Relaxed structures: Ag2Se

Biaxial strain was applied to Ag2Se in the (001) plane. Positive strain is tensile. The atoms and the rest of the lattice relaxed, so that the only stress is the imposed one.

Ag2Se (I4/mmm), unstable to distortion according to a learned potential, relaxed in PBE (VASP):
{"group": "I4/mmm", "cell": {"a": 4.559, "c": 6.432}, "sites": [["Ag", "4d", 0, 0.5, 0.25], ["Se", "2a", 0, 0, 0]]}

Ag2Se (I4/mmm), -1% biaxial strain in the (001) plane, relaxed in PBE (VASP):
{"group": "I4/mmm", "cell": {"a": 4.514, "c": 6.552}, "sites": [["Ag", "4d", 0, 0.5, 0.25], ["Se", "2a", 0, 0, 0]]}

Ag2Se (I4/mmm), -0.5% biaxial strain in the (001) plane, relaxed in PBE (VASP):
{"group": "I4/mmm", "cell": {"a": 4.537, "c": 6.491}, "sites": [["Ag", "4d", 0, 0.5, 0.25], ["Se", "2a", 0, 0, 0]]}

Ag2Se (I4/mmm), +0.5% biaxial strain in the (001) plane, relaxed in PBE (VASP):
{"group": "I4/mmm", "cell": {"a": 4.583, "c": 6.369}, "sites": [["Ag", "4d", 0, 0.5, 0.25], ["Se", "2a", 0, 0, 0]]}

Ag2Se (I4/mmm), +1% biaxial strain in the (001) plane, relaxed in PBE (VASP):
{"group": "I4/mmm", "cell": {"a": 4.605, "c": 6.312}, "sites": [["Ag", "4d", 0, 0.5, 0.25], ["Se", "2a", 0, 0, 0]]}

Ag2Se (I4/mmm), +1% biaxial strain in the (001) plane, other dimensions held, relaxed in PBE (VASP):
{"group": "I4/mmm", "cell": {"a": 4.605, "c": 6.429}, "sites": [["Ag", "4d", 0, 0.5, 0.25], ["Se", "2a", 0, 0, 0]]}
